Crystal record: BaLaIr2Ge6 (Amm2)

BaLaIr2Ge6 was derived from BaIrGe3 (I4mm) by replacing 50% of the Ba by Sr in an ordered pattern, then replacing Sr by La.

Structure relaxed by PBEsol in our DFT code. Relaxed separately: the hybrid HSE06 (our DFT code) and the machine-learned potential MACE-MPA-0.

Computing times, on virtual CPUs of a shared AMD EPYC server
Method | k-points | One run
PBEsol (our DFT code) | 6×6×5 | 72 s on 1 CPU
r2SCAN (our DFT code) | 6×6×5 | 74 s on 1 CPU
r2SCAN+SOC (VASP) | 6×6×5 | not given
HSE06 (our DFT code) | 6×6×5 | 1.7 min on 8 CPUs
MACE-MPA-0 | n/a | under 1 s on 1 CPU
One run is the wall time to compute the 10-atom cell from scratch, at fixed geometry with those k-points, plus any analysis of its bands, orbitals and charges, which differs between methods.

HSE06 tends to make a metal's bands too wide and its moments too large, so a GGA is often nearer to measurement. The density of states is a broadened average over interpolated bands, and can be 20% or more from the value at the Fermi level itself.

The crystal is orthorhombic (Amm2). Its primitive cell in POSCAR format:
BaLaIr2Ge6
1.0
-2.2286 -2.2286 -5.0546
2.2286 2.2286 -5.0546
4.4602 -4.4602 0
Ge La Ba Ir
6 1 1 2
Direct
0.4126 0.4126 0
0.9109 0.9109 0.5
0.5017 0.0077 0.7535
0.0077 0.5017 0.2465
0.0077 0.5017 0.7535
0.5017 0.0077 0.2465
0.9912 0.9912 0
0.5003 0.5003 0.5
0.1497 0.1497 0.5
0.6517 0.6517 0

At 0 K, PBEsol finds no imaginary vibration at the zone centre.

Formation energy (eV/atom): PBEsol gives −0.680, HSE06 gives −0.707, MACE-MPA-0 gives −0.606
Volume per atom (Å³): PBEsol gives 20.10, HSE06 gives 20.37, MACE-MPA-0 gives 21.04
Bulk modulus (GPa): PBEsol gives 104, MACE-MPA-0 gives 93
Density of states at E_F (states/eV per atom): PBEsol gives 0.32, HSE06 gives 0.25
Shear modulus (GPa): PBEsol gives 56, MACE-MPA-0 gives 44
Debye temperature from elasticity (K): PBEsol gives 302, MACE-MPA-0 gives 270

It has no band gap in PBEsol, and the states at the Fermi level are mainly Ge p and Ir d. It has none in HSE06 either.